Computed properties of In3GaTe2Se2 (C2)

The starting structure is that of InTe (I4/mcm), with 1/2 of the Te replaced by Se and 1/4 of the In replaced by Ga in one ordered arrangement.

We optimised the atoms and lattice with plane-wave PBEsol in VASP, keeping the symmetry. For comparison we relaxed it with the machine-learned potential PET-MAD-S 1.6.

Computing times, on virtual CPUs of a shared server
Method | k-points | One run
PBEsol (VASP) | 4×4×5 | not given
MS2 (GPAW) | 4×4×5 | 14 min on 4 CPUs
PET-MAD-S 1.6 | n/a | under 1 s on 1 CPU
One run is the wall time to compute the 8-atom cell from scratch, at fixed geometry with those k-points, plus any analysis of its bands, orbitals and charges, which differs between methods.

The crystal is monoclinic (C2). Its primitive cell in POSCAR format:
In3GaTe2Se2
1.0
-4.0762 -3.3347 -4.0836
-4.0762 -3.3347 4.0836
-0.0083 6.6695 0
Ga Se In Te
1 2 3 2
Direct
0.4948 0.5052 0.5
0.4961 0.8388 0.4407
0.1612 0.5039 0.5593
0.9784 0.0216 0
0.019 0.981 0.5
0.4867 0.5133 0
0.8663 0.5025 0.9188
0.4975 0.1337 0.0812

Ga has 2 Se at 2.45 and 2 Te at 2.66 Å.

Property | PBEsol | PET-MAD-S 1.6
Formation energy (eV/atom) | −0.338 | −0.477
Volume per atom (Å³) | 27.78 | 30.47

It has no band gap in PBEsol.

At 0 K, PET-MAD-S 1.6 finds a vibration that is very soft or unstable.